Relaxed structures: AgZrS2

In AgZrS2, every Zr atom was replaced by Ti or Hf. Each began in the structure of AgZrS2, and the atoms and the lattice relaxed within its symmetry.

AgTiS2 (R3m), held on the lattice of AgZrS2, spin-polarized, relaxed in PBE (Quantum ESPRESSO):
{"group": "R3m", "cell": {"a": 3.627, "c": 20.669}, "sites": [["Ag", "3a", 0, 0, 0.161], ["S", "3a", 0, 0, 0.4017], ["S", "3a", 0, 0, 0.5974], ["Ti", "3a", 0, 0, 0.9999]]}
